Relaxed structures: Sc2Al

In Sc2Al, every Al atom was replaced by Mg, Ga or In. Each began in the structure of Sc2Al, and the atoms and the lattice relaxed within its symmetry.

Sc2Mg (P63/mmc), unstable to distortion according to a learned potential, relaxed in r2SCAN (VASP):
{"group": "P6_3/mmc", "cell": {"a": 5.105, "c": 6.432}, "sites": [["Mg", "2c", "1/3", "2/3", 0.25], ["Sc", "2a", 0, 0, 0], ["Sc", "2d", "1/3", "2/3", 0.75]]}

Sc2Mg (P63/mmc), unstable to distortion according to a learned potential, relaxed in PBEsol (VASP):
{"group": "P6_3/mmc", "cell": {"a": 5.043, "c": 6.353}, "sites": [["Mg", "2c", "1/3", "2/3", 0.25], ["Sc", "2a", 0, 0, 0], ["Sc", "2d", "1/3", "2/3", 0.75]]}

Sc2Ga (P63/mmc), relaxed in PBEsol (VASP):
{"group": "P6_3/mmc", "cell": {"a": 4.765, "c": 6.024}, "sites": [["Ga", "2c", "1/3", "2/3", 0.25], ["Sc", "2a", 0, 0, 0], ["Sc", "2d", "1/3", "2/3", 0.75]]}

Sc2In (P63/mmc), relaxed in r2SCAN (VASP):
{"group": "P6_3/mmc", "cell": {"a": 5.044, "c": 6.292}, "sites": [["In", "2c", "1/3", "2/3", 0.25], ["Sc", "2a", 0, 0, 0], ["Sc", "2d", "1/3", "2/3", 0.75]]}

Sc2Mg (P63/mmc), held on the lattice of Sc2Al, relaxed in r2SCAN (VASP):
{"group": "P6_3/mmc", "cell": {"a": 4.89, "c": 6.174}, "sites": [["Mg", "2c", "1/3", "2/3", 0.25], ["Sc", "2a", 0, 0, 0], ["Sc", "2d", "1/3", "2/3", 0.75]]}

Sc2Mg (P63/mmc), held on the lattice of Sc2Al, relaxed in PBEsol (VASP):
{"group": "P6_3/mmc", "cell": {"a": 4.852, "c": 6.091}, "sites": [["Mg", "2c", "1/3", "2/3", 0.25], ["Sc", "2a", 0, 0, 0], ["Sc", "2d", "1/3", "2/3", 0.75]]}
